Relaxed structures: TaNb

Films of TaNb with (010) faces were cut to different thicknesses. Each has the bulk's composition, and bare surfaces. Indices refer to the conventional cell of the ordered crystal (Cmme). On the cubic axes of the simpler crystal in which Nb and Ta aren't told apart, (010) is of the type {110}. The in-plane lattice was held at the bulk's, and all atoms relaxed.

The (010) surface of TaNb (Cmme), 4.7 Å film, relaxed in PBE (Quantum ESPRESSO):
8
Lattice="9.3753 0 0 0 3.3137 0 0 0 15.3448" pbc="T T F"
Nb 1.206 0 6.615
Ta 5.845 0 6.588
Ta 3.53 1.657 6.588
Nb 8.169 1.657 6.615
Nb 8.169 0 8.73
Nb 1.206 1.657 8.73
Ta 3.53 0 8.757
Ta 5.845 1.657 8.757

The (010) surface of TaNb (Cmme), 7.0 Å film, relaxed in PBE (Quantum ESPRESSO):
12
Lattice="9.3753 0 0 0 3.3137 0 0 0 17.6896" pbc="T T F"
Nb 1.188 0 6.591
Ta 5.857 0 6.567
Ta 3.519 1.657 6.567
Nb 8.188 1.657 6.591
Ta 3.525 0 8.845
Nb 8.191 0 8.845
Nb 1.184 1.657 8.845
Ta 5.851 1.657 8.845
Nb 1.188 0 11.099
Ta 5.857 0 11.123
Ta 3.519 1.657 11.123
Nb 8.188 1.657 11.099

The (010) surface of TaNb (Cmme), 9.4 Å film, relaxed in PBE (Quantum ESPRESSO):
16
Lattice="9.3753 0 0 0 3.3137 0 0 0 20.0343" pbc="T T F"
Nb 1.185 0 6.633
Ta 5.851 0 6.596
Ta 3.524 1.657 6.596
Nb 8.19 1.657 6.633
Ta 3.523 0 8.84
Nb 8.194 0 8.845
Nb 1.181 1.657 8.845
Ta 5.852 1.657 8.84
Nb 1.181 0 11.189
Ta 5.852 0 11.195
Ta 3.523 1.657 11.195
Nb 8.194 1.657 11.189
Ta 3.524 0 13.439
Nb 8.19 0 13.401
Nb 1.185 1.657 13.401
Ta 5.851 1.657 13.439
